HgZn3Se4 (Pmn21)

The starting structure is a calculated one from the Alexandria database (agm006030241).

Method
Our DFT code relaxed the cell in HSE06, with our DFT code's soft PAW datasets, plane waves to 420 eV, Gaussian smearing of 0.02 eV. A copy was also relaxed with the hybrid HISS+SOC (our DFT code), the machine-learned potential PET-OMat-S and PBEsol (our DFT code).

Computing times, on virtual CPUs of a shared AMD EPYC server
Method | k-points | One run
HSE06 (our DFT code) | 3×4×4 | 1.9 min on 6 CPUs
HSE06 (VASP) | 2×2×2 | not given
PBEsol (our DFT code) | 3×4×4 | 1.7 min on 1 CPU
r2SCAN (our DFT code) | 3×4×4 | 2.5 min on 2 CPUs
GLLB-SC (GPAW) | 3×4×4 | not given
mTASK (VASP) | 3×4×4 | not given
HISS+SOC (our DFT code) | 2×2×2 | 3.3 min on 8 CPUs
PET-OMat-S | n/a | under 1 s on 1 CPU
One run is the wall time to compute the 16-atom cell from scratch, at fixed geometry with those k-points, plus any analysis of its bands, orbitals and charges, which differs between methods. Semilocal runs correct the energies, forces and stresses of HSE06 (VASP) and HISS+SOC (our DFT code) for a coarse k-mesh, and a single run's time leaves them out.

HISS is a doubly range-separated hybrid on PBE, with exact exchange only at middle range.

Structure
The crystal is orthorhombic, Pmn21 (No. 31), with a = 8.213 Å, b = 7.107 Å, c = 6.741 Å. Its sites are Zn 2a (0, 0.173, 0.496), 4b (0.249, 0.665, 0.495); Se 2a (0, 0.838, 0.394), 2a (0, 0.187, 0.863), 4b (0.238, 0.341, 0.362); Hg 2a (0, 0.835, 0.000). Zn has 4 Se at 2.46 to 2.49 Å; Hg has 4 Se at 2.66 to 2.67 Å.

Stability
At 0 K, PBEsol finds no imaginary vibration at the zone centre.

Properties
Method | Formation energy (eV/atom) | Bulk modulus (GPa) | Shear modulus (GPa)
HSE06 | −0.725 | n/a | n/a
HISS+SOC | n/a | 65 | 28
PET-OMat-S | −0.573 | 51 | 22
PBEsol | −0.543 | 61 | 24